Relaxed structures: Sn2VSe4Te2

In Sn2VSe4Te2, every V atom was replaced by Ta or W. Each began in the structure of Sn2VSe4Te2, and the atoms and the lattice relaxed within its symmetry.

Sn2VSe4Te2 (P3m1), unstable to distortion according to a learned potential, relaxed in r2SCAN+rVV10 (VASP):
{"group": "P3m1", "cell": {"a": 3.74, "c": 19.219}, "sites": [["Se", "1a", 0, 0, 0.5811], ["Se", "1a", 0, 0, 0.7604], ["Se", "1b", "1/3", "2/3", 0.2695], ["Se", "1b", "1/3", "2/3", 0.4486], ["Sn", "1a", 0, 0, 0.3589], ["Sn", "1b", "1/3", "2/3", 0.6706], ["Te", "1b", "1/3", "2/3", 0.0851], ["Te", "1b", "1/3", "2/3", 0.9133], ["V", "1a", 0, 0, 0.9994]]}

Sn2TaSe4Te2 (P3m1), unstable to distortion according to a learned potential, relaxed in r2SCAN+rVV10 (VASP):
{"group": "P3m1", "cell": {"a": 3.745, "c": 20.056}, "sites": [["Se", "1a", 0, 0, 0.5809], ["Se", "1a", 0, 0, 0.7522], ["Se", "1b", "1/3", "2/3", 0.2788], ["Se", "1b", "1/3", "2/3", 0.45], ["Sn", "1a", 0, 0, 0.3642], ["Sn", "1b", "1/3", "2/3", 0.6666], ["Ta", "1a", 0, 0, 0.9978], ["Te", "1b", "1/3", "2/3", 0.0878], ["Te", "1b", "1/3", "2/3", 0.9084]]}

Sn2WSe4Te2 (P3m1), unstable to distortion according to a learned potential, relaxed in rev-vdW-DF2 (VASP):
{"group": "P3m1", "cell": {"a": 3.728, "c": 19.512}, "sites": [["Se", "1a", 0, 0, 0.5726], ["Se", "1a", 0, 0, 0.7538], ["Se", "1b", "1/3", "2/3", 0.2762], ["Se", "1b", "1/3", "2/3", 0.4576], ["Sn", "1a", 0, 0, 0.3647], ["Sn", "1b", "1/3", "2/3", 0.6652], ["Te", "1b", "1/3", "2/3", 0.0885], ["Te", "1b", "1/3", "2/3", 0.9093], ["W", "1a", 0, 0, 0.9989]]}
